MnNiP2S6 (C2)

The starting structure is that of NiPS3 (C2/m), with half of the Ni replaced by Mn in one ordered arrangement.

We optimised the atoms and lattice with plane-wave rev-vdW-DF2 in VASP, keeping the symmetry. We then ran the hybrid HSE06 (VASP) and PBE (GPAW) on the result.

Computing times, on virtual CPUs of a shared server
Method | k-points | One run
rev-vdW-DF2 (VASP) | 5×5×4 | not given
PBE (GPAW) | 5×5×4 | 7.5 min on 2 CPUs
HSE06 (VASP) | 3×3×2 | not given
One run is the wall time to compute the 10-atom cell from scratch, at fixed geometry with those k-points, plus any analysis of its bands, orbitals and charges, which differs between methods.

The HSE06 k-mesh misses a band edge, which was reached by a step of 0.37 eV along the rev-vdW-DF2 bands. The formation energy's elemental references include antiferromagnetic fcc Mn, orthorhombic P and the S8 molecule. Bulk MnNiP2S6 was computed with one antiparallel order, which can lower its symmetry. At its relaxed geometry under rev-vdW-DF2, the parallel order ends about 190 meV per magnetic atom higher, and no other order was tried.

Property | rev-vdW-DF2 | HSE06 | PBE
Band gap (eV) | 0.24 | 2.29 | 0.31
Formation energy (eV/atom) | −0.411 | n/a | n/a
Spin moment per atom (μB) | 0.30 | 0.30 | 0.30
Volume per atom (Å³) | 18.98 | n/a | n/a

The rev-vdW-DF2 gap is so narrow that the bands may be crossed or inverted.

The crystal is monoclinic (C2). Its primitive cell in JSON:
{"lattice_angstrom": [[2.9418, -5.1007, 0.0002], [2.9418, 5.1007, 0.0002], [-1.9388, 0.0, 6.3235]], "species": ["P", "P", "S", "S", "S", "S", "S", "S", "Mn", "Ni"], "fractional": [[0.0578, 0.0579, 0.1737], [0.9421, 0.9422, 0.8263], [0.0705, 0.4145, 0.2472], [0.5855, 0.9295, 0.7528], [0.2634, 0.2521, 0.7543], [0.7479, 0.7366, 0.2457], [0.4258, 0.0927, 0.2462], [0.9073, 0.5742, 0.7538], [0.3326, 0.6674, 0.0], [0.667, 0.333, 0.0]]}